Relaxed structures: TaPd2Al

Biaxial strain was applied to TaPd2Al in the (001) plane. Positive strain is tensile. The atoms and the rest of the lattice relaxed, so that the only stress is the imposed one.

TaPd2Al (P4/mmm), relaxed in LDA (GPAW):
{"group": "P4/mmm", "cell": {"a": 2.845, "c": 7.173}, "sites": [["Al", "1d", 0.5, 0.5, 0.5], ["Pd", "2g", 0, 0, 0.2758], ["Ta", "1c", 0.5, 0.5, 0]]}

TaPd2Al (P4/mmm), relaxed in MS0 (VASP):
{"group": "P4/mmm", "cell": {"a": 2.869, "c": 7.2}, "sites": [["Al", "1d", 0.5, 0.5, 0.5], ["Pd", "2g", 0, 0, 0.277], ["Ta", "1c", 0.5, 0.5, 0]]}

TaPd2Al (P4/mmm), relaxed in HSE06 (our DFT code):
{"group": "P4/mmm", "cell": {"a": 2.903, "c": 7.142}, "sites": [["Al", "1d", 0.5, 0.5, 0.5], ["Pd", "2g", 0, 0, 0.2782], ["Ta", "1c", 0.5, 0.5, 0]]}

TaPd2Al (P4/mmm), relaxed in HISS+SOC (our DFT code):
{"group": "P4/mmm", "cell": {"a": 2.904, "c": 7.098}, "sites": [["Al", "1d", 0.5, 0.5, 0.5], ["Pd", "2g", 0, 0, 0.2796], ["Ta", "1c", 0.5, 0.5, 0]]}

TaPd2Al (P4/mmm), -1% biaxial strain in the (001) plane, relaxed in r2SCAN (our DFT code):
{"group": "P4/mmm", "cell": {"a": 2.857, "c": 7.322}, "sites": [["Al", "1d", 0.5, 0.5, 0.5], ["Pd", "2g", 0, 0, 0.2777], ["Ta", "1c", 0.5, 0.5, 0]]}

TaPd2Al (P4/mmm), -1% biaxial strain in the (001) plane, relaxed in PBEsol (our DFT code):
{"group": "P4/mmm", "cell": {"a": 2.843, "c": 7.299}, "sites": [["Al", "1d", 0.5, 0.5, 0.5], ["Pd", "2g", 0, 0, 0.276], ["Ta", "1c", 0.5, 0.5, 0]]}

TaPd2Al (P4/mmm), -1% biaxial strain in the (001) plane, relaxed in LDA (GPAW):
{"group": "P4/mmm", "cell": {"a": 2.817, "c": 7.27}, "sites": [["Al", "1d", 0.5, 0.5, 0.5], ["Pd", "2g", 0, 0, 0.2755], ["Ta", "1c", 0.5, 0.5, 0]]}

TaPd2Al (P4/mmm), -1% biaxial strain in the (001) plane, relaxed in MS0 (VASP):
{"group": "P4/mmm", "cell": {"a": 2.84, "c": 7.293}, "sites": [["Al", "1d", 0.5, 0.5, 0.5], ["Pd", "2g", 0, 0, 0.2767], ["Ta", "1c", 0.5, 0.5, 0]]}

TaPd2Al (P4/mmm), -1% biaxial strain in the (001) plane, relaxed in HSE06 (our DFT code):
{"group": "P4/mmm", "cell": {"a": 2.874, "c": 7.218}, "sites": [["Al", "1d", 0.5, 0.5, 0.5], ["Pd", "2g", 0, 0, 0.278], ["Ta", "1c", 0.5, 0.5, 0]]}

TaPd2Al (P4/mmm), -1% biaxial strain in the (001) plane, relaxed in HISS+SOC (our DFT code):
{"group": "P4/mmm", "cell": {"a": 2.875, "c": 7.191}, "sites": [["Al", "1d", 0.5, 0.5, 0.5], ["Pd", "2g", 0, 0, 0.2792], ["Ta", "1c", 0.5, 0.5, 0]]}

TaPd2Al (P4/mmm), +1% biaxial strain in the (001) plane, relaxed in r2SCAN (our DFT code):
{"group": "P4/mmm", "cell": {"a": 2.915, "c": 7.14}, "sites": [["Al", "1d", 0.5, 0.5, 0.5], ["Pd", "2g", 0, 0, 0.2785], ["Ta", "1c", 0.5, 0.5, 0]]}

TaPd2Al (P4/mmm), +1% biaxial strain in the (001) plane, relaxed in PBEsol (our DFT code):
{"group": "P4/mmm", "cell": {"a": 2.901, "c": 7.114}, "sites": [["Al", "1d", 0.5, 0.5, 0.5], ["Pd", "2g", 0, 0, 0.2768], ["Ta", "1c", 0.5, 0.5, 0]]}

TaPd2Al (P4/mmm), +1% biaxial strain in the (001) plane, relaxed in LDA (GPAW):
{"group": "P4/mmm", "cell": {"a": 2.874, "c": 7.076}, "sites": [["Al", "1d", 0.5, 0.5, 0.5], ["Pd", "2g", 0, 0, 0.2763], ["Ta", "1c", 0.5, 0.5, 0]]}

TaPd2Al (P4/mmm), +1% biaxial strain in the (001) plane, relaxed in MS0 (VASP):
{"group": "P4/mmm", "cell": {"a": 2.898, "c": 7.11}, "sites": [["Al", "1d", 0.5, 0.5, 0.5], ["Pd", "2g", 0, 0, 0.2774], ["Ta", "1c", 0.5, 0.5, 0]]}

TaPd2Al (P4/mmm), +1% biaxial strain in the (001) plane, relaxed in HSE06 (our DFT code):
{"group": "P4/mmm", "cell": {"a": 2.933, "c": 7.051}, "sites": [["Al", "1d", 0.5, 0.5, 0.5], ["Pd", "2g", 0, 0, 0.2791], ["Ta", "1c", 0.5, 0.5, 0]]}

TaPd2Al (P4/mmm), +1% biaxial strain in the (001) plane, relaxed in HISS+SOC (our DFT code):
{"group": "P4/mmm", "cell": {"a": 2.933, "c": 7.012}, "sites": [["Al", "1d", 0.5, 0.5, 0.5], ["Pd", "2g", 0, 0, 0.2805], ["Ta", "1c", 0.5, 0.5, 0]]}

TaPd2Al (P4/mmm), +2% biaxial strain in the (001) plane, relaxed in r2SCAN (our DFT code):
{"group": "P4/mmm", "cell": {"a": 2.944, "c": 7.041}, "sites": [["Al", "1d", 0.5, 0.5, 0.5], ["Pd", "2g", 0, 0, 0.279], ["Ta", "1c", 0.5, 0.5, 0]]}

TaPd2Al (P4/mmm), +2% biaxial strain in the (001) plane, relaxed in PBEsol (our DFT code):
{"group": "P4/mmm", "cell": {"a": 2.929, "c": 7.016}, "sites": [["Al", "1d", 0.5, 0.5, 0.5], ["Pd", "2g", 0, 0, 0.2773], ["Ta", "1c", 0.5, 0.5, 0]]}

TaPd2Al (P4/mmm), +2% biaxial strain in the (001) plane, relaxed in LDA (GPAW):
{"group": "P4/mmm", "cell": {"a": 2.903, "c": 6.983}, "sites": [["Al", "1d", 0.5, 0.5, 0.5], ["Pd", "2g", 0, 0, 0.2768], ["Ta", "1c", 0.5, 0.5, 0]]}

TaPd2Al (P4/mmm), +2% biaxial strain in the (001) plane, relaxed in MS0 (VASP):
{"group": "P4/mmm", "cell": {"a": 2.926, "c": 7.01}, "sites": [["Al", "1d", 0.5, 0.5, 0.5], ["Pd", "2g", 0, 0, 0.2781], ["Ta", "1c", 0.5, 0.5, 0]]}

TaPd2Al (P4/mmm), +2% biaxial strain in the (001) plane, relaxed in HSE06 (our DFT code):
{"group": "P4/mmm", "cell": {"a": 2.962, "c": 6.966}, "sites": [["Al", "1d", 0.5, 0.5, 0.5], ["Pd", "2g", 0, 0, 0.28], ["Ta", "1c", 0.5, 0.5, 0]]}

TaPd2Al (P4/mmm), +2% biaxial strain in the (001) plane, relaxed in HISS+SOC (our DFT code):
{"group": "P4/mmm", "cell": {"a": 2.962, "c": 6.934}, "sites": [["Al", "1d", 0.5, 0.5, 0.5], ["Pd", "2g", 0, 0, 0.2811], ["Ta", "1c", 0.5, 0.5, 0]]}

TaPd2Al (P4/mmm), +2% biaxial strain in the (001) plane, other dimensions held, relaxed in r2SCAN (our DFT code):
{"group": "P4/mmm", "cell": {"a": 2.944, "c": 7.231}, "sites": [["Al", "1d", 0.5, 0.5, 0.5], ["Pd", "2g", 0, 0, 0.2778], ["Ta", "1c", 0.5, 0.5, 0]]}

TaPd2Al (P4/mmm), +2% biaxial strain in the (001) plane, other dimensions held, relaxed in PBEsol (our DFT code):
{"group": "P4/mmm", "cell": {"a": 2.929, "c": 7.207}, "sites": [["Al", "1d", 0.5, 0.5, 0.5], ["Pd", "2g", 0, 0, 0.2757], ["Ta", "1c", 0.5, 0.5, 0]]}

TaPd2Al (P4/mmm), +2% biaxial strain in the (001) plane, other dimensions held, relaxed in LDA (GPAW):
{"group": "P4/mmm", "cell": {"a": 2.903, "c": 7.17}, "sites": [["Al", "1d", 0.5, 0.5, 0.5], ["Pd", "2g", 0, 0, 0.2753], ["Ta", "1c", 0.5, 0.5, 0]]}

TaPd2Al (P4/mmm), +2% biaxial strain in the (001) plane, other dimensions held, relaxed in MS0 (VASP):
{"group": "P4/mmm", "cell": {"a": 2.926, "c": 7.2}, "sites": [["Al", "1d", 0.5, 0.5, 0.5], ["Pd", "2g", 0, 0, 0.2766], ["Ta", "1c", 0.5, 0.5, 0]]}

TaPd2Al (P4/mmm), +2% biaxial strain in the (001) plane, other dimensions held, relaxed in HSE06 (our DFT code):
{"group": "P4/mmm", "cell": {"a": 2.962, "c": 7.142}, "sites": [["Al", "1d", 0.5, 0.5, 0.5], ["Pd", "2g", 0, 0, 0.2785], ["Ta", "1c", 0.5, 0.5, 0]]}

TaPd2Al (P4/mmm), +2% biaxial strain in the (001) plane, other dimensions held, relaxed in HISS+SOC (our DFT code):
{"group": "P4/mmm", "cell": {"a": 2.962, "c": 7.102}, "sites": [["Al", "1d", 0.5, 0.5, 0.5], ["Pd", "2g", 0, 0, 0.28], ["Ta", "1c", 0.5, 0.5, 0]]}
